Crystal record: Sc2Rh4ZnSn (R-3m)

The starting structure is a calculated one from the Alexandria database (agm004796914).

The DFT code relaxed the cell in r2SCAN, with the DFT code's soft PAW datasets, plane waves to 500 eV, Gaussian smearing of 0.1 eV. A copy was also relaxed with PBEsol and the machine-learned potential PET-OMat-S.

Computing times, on virtual CPUs of a shared Intel Xeon server
Method | k-points | One run
r2SCAN | 10×10×10 | 1.7 min on 1 CPU
PBEsol | 10×10×10 | 75 s on 1 CPU
r2SCAN+rVV10 | 10×10×10 | 63 s on 1 CPU
HSE06 | 10×10×10 | 72 s on 16 CPUs
PET-OMat-S | n/a | under 1 s on 1 CPU
One run is the wall time to compute the 8-atom cell from scratch, at fixed geometry with those k-points, plus any analysis of its bands, orbitals and charges, which differs between methods.

The density of states is a broadened average over interpolated bands, and can be 20% or more from the value at the Fermi level itself.

Formation energy (eV/atom): r2SCAN gives −0.926, PBEsol gives −0.867, PET-OMat-S gives −0.843
Volume per atom (Å³): r2SCAN gives 15.54, PBEsol gives 15.26, PET-OMat-S gives 15.96
Bulk modulus (GPa): PBEsol gives 176, PET-OMat-S gives 151
Density of states at E_F (states/eV per atom): r2SCAN gives 0.18, PBEsol gives 0.19
Shear modulus (GPa): PBEsol gives 82, PET-OMat-S gives 70
Debye temperature from elasticity (K): PBEsol gives 397, PET-OMat-S gives 369

It has no band gap in r2SCAN. It has none in HSE06 either.

At 0 K, PBEsol finds no imaginary vibration at the zone centre.

The crystal is trigonal (R-3m). Its primitive cell in JSON:
{"lattice_angstrom": [[-4.4444, 0.0, 0.0], [2.2222, -3.849, 0.0], [2.2222, 1.283, 7.2664]], "species": ["Sc", "Sc", "Zn", "Rh", "Rh", "Rh", "Rh", "Sn"], "fractional": [[0.5069, 0.2534, 0.7603], [0.4931, 0.7466, 0.2397], [0.0, 0.0, 0.0], [0.2484, 0.1242, 0.3725], [0.7516, 0.8758, 0.6275], [0.7483, 0.3741, 0.1224], [0.2517, 0.6259, 0.8776], [0.0, 0.5, 0.5]]}